Relaxed structures: La2TaNbO8

One point defect at a time was put into La2TaNbO8: O vacancy (site 4 of 4); La vacancy (site 2 of 2); Ta interstitial. The perfect cell has 24 atoms. Its lattice was held, and the atoms relaxed.

A neutral O vacancy (site 4 of 4) in La2TaNbO8 (P2), 24-atom cell, relaxed in r2SCAN (VASP):
23
Lattice="4.7404 0 5.4282 -5.3101 5.7108 0.0294 -5.3101 -5.7108 0.0294" pbc="T T T"
Ta -2.655 1.8 0.018
Ta -7.886 1.735 0.18
O -1.49 0.538 0.784
O -4 2.542 1.283
O -3.966 -3.209 1.353
O -1.592 -2.592 1.479
O -6.943 -2.529 1.453
O 1.213 -0.443 1.863
O -4.118 -0.581 2.003
La -0.326 1.365 2.748
Nb -3.007 4.002 2.676
Nb -2.944 -1.812 2.759
La -5.523 1.359 2.805
O -7.049 -0.578 3.492
O -1.746 -0.595 3.504
O 0.931 -2.356 3.81
O -4.259 -2.505 4.064
O -1.896 -3.237 4.179
O -1.974 2.459 4.267
O 0.881 0.564 4.697
O -4.312 0.549 4.75
La -0.532 -1.393 5.446
La -0.605 4.366 5.448

A neutral O vacancy (site 4 of 4) in La2TaNbO8 (P2), 24-atom cell, relaxed in PBEsol (Quantum ESPRESSO):
23
Lattice="4.6986 0 5.3708 -5.2909 5.6647 0.0532 -5.2909 -5.6647 0.0532" pbc="T T T"
Ta -2.645 1.796 0.031
Ta -7.857 1.74 0.203
O -1.474 0.52 0.773
O -3.995 2.534 1.297
O -3.956 -3.174 1.354
O -1.583 -2.582 1.471
O -6.918 -2.525 1.474
O 1.178 -0.432 1.862
O -4.127 -0.57 2.021
La -0.335 1.349 2.729
Nb -3.007 3.96 2.675
Nb -2.944 -1.81 2.753
La -5.515 1.349 2.811
O -7.026 -0.559 3.488
O -1.749 -0.579 3.483
O 0.911 -2.354 3.796
O -4.265 -2.498 4.058
O -1.904 -3.201 4.154
O -1.984 2.456 4.232
O -4.318 0.531 4.746
O 0.837 0.551 4.679
La -0.562 -1.38 5.414
La -0.621 4.331 5.414

A neutral La vacancy (site 2 of 2) in La2TaNbO8 (P2), 24-atom cell, spin-polarized, relaxed in r2SCAN (VASP):
23
Lattice="4.7404 0 5.4282 -5.3101 5.7108 0.0294 -5.3101 -5.7108 0.0294" pbc="T T T"
La -5.31 4.408 0.029
Ta -8.097 1.768 0.164
O -1.318 0.619 0.753
O -6.962 0.546 0.89
O -3.782 2.537 1.317
O -1.589 -2.515 1.388
O -3.982 -3.315 1.522
O -7.05 -2.485 1.458
O 1.081 -0.548 2.007
O -3.883 -0.479 2.069
La -5.523 1.287 2.619
Nb -2.94 -1.964 2.744
Nb -2.94 4.07 2.744
La -0.357 1.287 2.868
O -1.997 -0.479 3.418
O -6.96 -0.548 3.48
O -1.898 -3.315 3.965
O 1.17 -2.485 4.029
O -4.291 -2.515 4.099
O -2.098 2.537 4.17
O 1.082 0.546 4.597
O -4.562 0.619 4.734
Ta 2.217 1.768 5.323

A neutral La vacancy (site 2 of 2) in La2TaNbO8 (P2), 24-atom cell, spin-polarized, relaxed in PBEsol (Quantum ESPRESSO):
23
Lattice="4.6986 0 5.3708 -5.2909 5.6647 0.0532 -5.2909 -5.6647 0.0532" pbc="T T T"
La -5.291 4.359 0.053
Ta -8.065 1.772 0.192
O -1.307 0.599 0.746
O -6.938 0.529 0.917
O -3.833 2.517 1.297
O -1.591 -2.501 1.394
O -3.988 -3.259 1.508
O -1.751 3.153 1.452
O 1.07 -0.535 1.987
O -3.877 -0.446 2.076
La -5.518 1.286 2.638
Nb -2.942 -1.94 2.739
Nb -2.942 4.013 2.739
La -0.365 1.286 2.839
O -2.006 -0.446 3.401
O -6.953 -0.535 3.49
O -1.895 -3.259 3.969
O -4.132 3.153 4.025
O -4.292 -2.501 4.084
O -2.05 2.517 4.181
O 1.054 0.529 4.56
O -4.577 0.599 4.731
Ta 2.182 1.772 5.286

A neutral Ta interstitial in La2TaNbO8 (P2), 24-atom cell, spin-polarized, relaxed in r2SCAN (VASP):
25
Lattice="4.7404 0 5.4282 -5.3101 5.7108 0.0294 -5.3101 -5.7108 0.0294" pbc="T T T"
La -5.31 -1.366 0.029
La -5.31 4.417 0.029
Ta -2.69 1.857 0.078
O -6.843 0.55 0.733
O -1.528 0.58 1.043
O -3.995 -3.208 1.258
O -1.644 -2.455 1.323
O -7.006 -2.416 1.415
O -4.032 2.407 1.508
O -4.282 -0.543 1.939
O -4.069 5.18 1.891
Nb -2.94 -1.804 2.744
Ta -2.94 0.811 2.744
La -5.893 1.359 2.727
Nb -2.94 3.944 2.744
La 0.013 1.359 2.76
O -1.598 -0.543 3.548
O -1.811 5.18 3.596
O -1.848 2.407 3.979
O 1.126 -2.416 4.072
O -1.885 -3.208 4.229
O -4.236 -2.455 4.164
O -4.352 0.58 4.444
O 0.964 0.55 4.754
Ta -3.19 1.857 5.409

A neutral Ta interstitial in La2TaNbO8 (P2), 24-atom cell, spin-polarized, relaxed in PBEsol (Quantum ESPRESSO):
25
Lattice="4.6986 0 5.3708 -5.2909 5.6647 0.0532 -5.2909 -5.6647 0.0532" pbc="T T T"
La -5.291 -1.359 0.053
Ta -2.686 1.85 0.07
La -5.291 4.364 0.053
O -6.803 0.528 0.759
O -1.556 0.557 1.053
O -3.978 -3.163 1.283
O -1.635 -2.442 1.342
O -6.969 -2.416 1.438
O -4.036 2.398 1.488
O -4.264 -0.521 1.949
O -4.063 5.151 1.889
Nb -2.942 -1.783 2.739
Ta -2.942 0.853 2.739
La -5.877 1.34 2.743
La -0.006 1.34 2.734
Nb -2.942 3.883 2.739
O -1.62 -0.521 3.528
O -1.82 5.151 3.588
O 1.086 -2.416 4.039
O -1.848 2.398 3.989
O -4.248 -2.442 4.135
O -1.905 -3.163 4.194
O -4.327 0.557 4.424
O 0.919 0.528 4.718
Ta -3.198 1.85 5.407
